Relaxed structures: CdZn2SeTe2

In CdZn2SeTe2, every Cd atom was replaced by Mg or Hg. Each began in the structure of CdZn2SeTe2, and the atoms and the lattice relaxed within its symmetry.

CdZn2SeTe2 (P3m1), relaxed in r2SCAN (our DFT code):
{"group": "P3m1", "cell": {"a": 4.312, "c": 10.678}, "sites": [["Cd", "1a", 0, 0, 0.4938], ["Se", "1b", "1/3", "2/3", 0.9175], ["Te", "1a", 0, 0, 0.2313], ["Te", "1c", "2/3", "1/3", 0.6068], ["Zn", "1b", "1/3", "2/3", 0.1471], ["Zn", "1c", "2/3", "1/3", 0.8534]]}

CdZn2SeTe2 (P3m1), relaxed in PBEsol+U (VASP):
{"group": "P3m1", "cell": {"a": 4.269, "c": 10.562}, "sites": [["Cd", "1a", 0, 0, 0.4935], ["Se", "1b", "1/3", "2/3", 0.917], ["Te", "1a", 0, 0, 0.2306], ["Te", "1c", "2/3", "1/3", 0.6076], ["Zn", "1b", "1/3", "2/3", 0.1468], ["Zn", "1c", "2/3", "1/3", 0.8544]]}

MgZn2SeTe2 (P3m1), relaxed in r2SCAN (our DFT code):
{"group": "P3m1", "cell": {"a": 4.286, "c": 10.626}, "sites": [["Mg", "1a", 0, 0, 0.4972], ["Se", "1b", "1/3", "2/3", 0.9167], ["Te", "1a", 0, 0, 0.2343], ["Te", "1c", "2/3", "1/3", 0.6029], ["Zn", "1b", "1/3", "2/3", 0.1473], ["Zn", "1c", "2/3", "1/3", 0.8516]]}

MgZn2SeTe2 (P3m1), relaxed in PBEsol (our DFT code):
{"group": "P3m1", "cell": {"a": 4.252, "c": 10.591}, "sites": [["Mg", "1a", 0, 0, 0.4962], ["Se", "1b", "1/3", "2/3", 0.9167], ["Te", "1a", 0, 0, 0.2334], ["Te", "1c", "2/3", "1/3", 0.6046], ["Zn", "1b", "1/3", "2/3", 0.1468], ["Zn", "1c", "2/3", "1/3", 0.8524]]}

MgZn2SeTe2 (P3m1), relaxed in PBEsol+U (VASP):
{"group": "P3m1", "cell": {"a": 4.241, "c": 10.567}, "sites": [["Mg", "1a", 0, 0, 0.496], ["Se", "1b", "1/3", "2/3", 0.9167], ["Te", "1a", 0, 0, 0.2325], ["Te", "1c", "2/3", "1/3", 0.6058], ["Zn", "1b", "1/3", "2/3", 0.146], ["Zn", "1c", "2/3", "1/3", 0.853]]}

HgZn2SeTe2 (P3m1), relaxed in r2SCAN (our DFT code):
{"group": "P3m1", "cell": {"a": 4.32, "c": 10.668}, "sites": [["Hg", "1a", 0, 0, 0.4919], ["Se", "1b", "1/3", "2/3", 0.918], ["Te", "1a", 0, 0, 0.2311], ["Te", "1c", "2/3", "1/3", 0.6073], ["Zn", "1b", "1/3", "2/3", 0.148], ["Zn", "1c", "2/3", "1/3", 0.8539]]}

HgZn2SeTe2 (P3m1), relaxed in PBEsol+U (VASP):
{"group": "P3m1", "cell": {"a": 4.28, "c": 10.553}, "sites": [["Hg", "1a", 0, 0, 0.4918], ["Se", "1b", "1/3", "2/3", 0.9173], ["Te", "1a", 0, 0, 0.2301], ["Te", "1c", "2/3", "1/3", 0.6081], ["Zn", "1b", "1/3", "2/3", 0.1474], ["Zn", "1c", "2/3", "1/3", 0.8554]]}

MgZn2SeTe2 (P3m1), held on the lattice of CdZn2SeTe2, relaxed in r2SCAN (our DFT code):
{"group": "P3m1", "cell": {"a": 4.312, "c": 10.679}, "sites": [["Mg", "1a", 0, 0, 0.4975], ["Se", "1b", "1/3", "2/3", 0.9169], ["Te", "1a", 0, 0, 0.2342], ["Te", "1c", "2/3", "1/3", 0.6027], ["Zn", "1b", "1/3", "2/3", 0.1474], ["Zn", "1c", "2/3", "1/3", 0.8513]]}

MgZn2SeTe2 (P3m1), held on the lattice of CdZn2SeTe2, relaxed in PBEsol (our DFT code):
{"group": "P3m1", "cell": {"a": 4.278, "c": 10.585}, "sites": [["Mg", "1a", 0, 0, 0.4968], ["Se", "1b", "1/3", "2/3", 0.9165], ["Te", "1a", 0, 0, 0.233], ["Te", "1c", "2/3", "1/3", 0.6041], ["Zn", "1b", "1/3", "2/3", 0.1472], ["Zn", "1c", "2/3", "1/3", 0.8524]]}

MgZn2SeTe2 (P3m1), held on the lattice of CdZn2SeTe2, relaxed in PBEsol+U (VASP):
{"group": "P3m1", "cell": {"a": 4.269, "c": 10.562}, "sites": [["Mg", "1a", 0, 0, 0.4965], ["Se", "1b", "1/3", "2/3", 0.9165], ["Te", "1a", 0, 0, 0.2322], ["Te", "1c", "2/3", "1/3", 0.6052], ["Zn", "1b", "1/3", "2/3", 0.1465], ["Zn", "1c", "2/3", "1/3", 0.8531]]}
